Relaxed structures: Pd3Sn

In Pd3Sn, one Pd atom in 24 was replaced by Ca or Er. All runs used one cell of 32 atoms, in which the atoms and the lattice relaxed.

Pd3Sn (Pm-3m), relaxed in SCAN+rVV10 (VASP):
{"group": "Pm-3m", "cell": {"a": 3.981}, "sites": [["Pd", "3c", 0, 0.5, 0.5], ["Sn", "1a", 0, 0, 0]]}

Ca substituting for Pd in Pd3Sn (Pm-3m), 1 in 24, relaxed in r2SCAN (our DFT code):
{"group": "P4/mmm", "cell": {"a": 8.115, "c": 7.961}, "sites": [["Ca", "1a", 0, 0, 0], ["Pd", "1b", 0, 0, 0.5], ["Pd", "1c", 0.5, 0.5, 0], ["Pd", "1d", 0.5, 0.5, 0.5], ["Pd", "2e", 0, 0.5, 0.5], ["Pd", "2f", 0, 0.5, 0], ["Pd", "8s", 0, 0.2538, 0.248], ["Pd", "8t", 0.2499, 0.5, 0.2552], ["Sn", "4j", 0.2646, 0.2646, 0], ["Sn", "4k", 0.2464, 0.2464, 0.5]]}

Ca substituting for Pd in Pd3Sn (Pm-3m), 1 in 24, relaxed in PBEsol (our DFT code):
{"group": "P4/mmm", "cell": {"a": 8.045, "c": 7.914}, "sites": [["Ca", "1a", 0, 0, 0], ["Pd", "1b", 0, 0, 0.5], ["Pd", "1c", 0.5, 0.5, 0], ["Pd", "1d", 0.5, 0.5, 0.5], ["Pd", "2e", 0, 0.5, 0.5], ["Pd", "2f", 0, 0.5, 0], ["Pd", "8s", 0, 0.254, 0.2482], ["Pd", "8t", 0.2499, 0.5, 0.2548], ["Sn", "4j", 0.2636, 0.2636, 0], ["Sn", "4k", 0.2466, 0.2466, 0.5]]}

Ca substituting for Pd in Pd3Sn (Pm-3m), 1 in 24, relaxed in r2SCAN+D3(BJ)-ATM (our DFT code):
{"group": "P4/mmm", "cell": {"a": 8.086, "c": 7.935}, "sites": [["Ca", "1a", 0, 0, 0], ["Pd", "1b", 0, 0, 0.5], ["Pd", "1c", 0.5, 0.5, 0], ["Pd", "1d", 0.5, 0.5, 0.5], ["Pd", "2e", 0, 0.5, 0.5], ["Pd", "2f", 0, 0.5, 0], ["Pd", "8s", 0, 0.2538, 0.2477], ["Pd", "8t", 0.2499, 0.5, 0.2552], ["Sn", "4j", 0.2644, 0.2644, 0], ["Sn", "4k", 0.2463, 0.2463, 0.5]]}

Ca substituting for Pd in Pd3Sn (Pm-3m), 1 in 24, relaxed in SCAN+rVV10 (VASP):
{"group": "P4/mmm", "cell": {"a": 8.076, "c": 7.909}, "sites": [["Ca", "1a", 0, 0, 0], ["Pd", "1b", 0, 0, 0.5], ["Pd", "1c", 0.5, 0.5, 0], ["Pd", "1d", 0.5, 0.5, 0.5], ["Pd", "2e", 0, 0.5, 0.5], ["Pd", "2f", 0, 0.5, 0], ["Pd", "8s", 0, 0.2544, 0.2477], ["Pd", "8t", 0.25, 0.5, 0.2555], ["Sn", "4j", 0.2645, 0.2645, 0], ["Sn", "4k", 0.2455, 0.2455, 0.5]]}

Ca substituting for Pd in Pd3Sn (Pm-3m), 1 in 24, relaxed in HSE06 (our DFT code):
{"group": "P4/mmm", "cell": {"a": 8.113, "c": 7.936}, "sites": [["Ca", "1a", 0, 0, 0], ["Pd", "1b", 0, 0, 0.5], ["Pd", "1c", 0.5, 0.5, 0], ["Pd", "1d", 0.5, 0.5, 0.5], ["Pd", "2e", 0, 0.5, 0.5], ["Pd", "2f", 0, 0.5, 0], ["Pd", "8s", 0, 0.2537, 0.2467], ["Pd", "8t", 0.25, 0.5, 0.2554], ["Sn", "4j", 0.266, 0.266, 0], ["Sn", "4k", 0.2456, 0.2456, 0.5]]}
